Relaxed structures: Pb3Ti2SnO9

In Pb3Ti2SnO9, every Pb atom was replaced by Ca, Sr or Ba. Each began in the structure of Pb3Ti2SnO9, and the atoms and the lattice relaxed within its symmetry.

Sr3Ti2SnO9 (P-3m1), relaxed in PBE (VASP):
{"group": "P-3m1", "cell": {"a": 5.651, "c": 6.934}, "sites": [["O", "3e", 0, 0.5, 0], ["O", "6i", 0.1704, 0.3407, 0.3265], ["Sn", "1b", 0, 0, 0.5], ["Sr", "1a", 0, 0, 0], ["Sr", "2d", "1/3", "2/3", 0.6729], ["Ti", "2d", "1/3", "2/3", 0.163]]}

Ba3Ti2SnO9 (Cm), held on the lattice of Pb3Ti2SnO9, relaxed in PBE (VASP):
{"group": "Cm", "cell": {"a": 11.216, "b": 5.472, "c": 7.323, "beta": 102.51}, "sites": [["Ba", "2a", 0.0347, 0, 0.9656], ["Ba", "2a", 0.2047, 0.5, 0.3007], ["Ba", "2a", 0.37, 0, 0.6249], ["O", "2a", 0.1543, 0, 0.3491], ["O", "2a", 0.334, 0.5, 0.6652], ["O", "2a", 0.4883, 0, 0.0079], ["O", "4b", 0.0804, 0.2447, 0.6622], ["O", "4b", 0.2511, 0.2432, 0.0074], ["O", "4b", 0.4215, 0.2492, 0.3264], ["Sn", "2a", 0.1988, 0.5, 0.8024], ["Ti", "2a", 0.0303, 0, 0.4661], ["Ti", "2a", 0.3691, 0, 0.136]]}
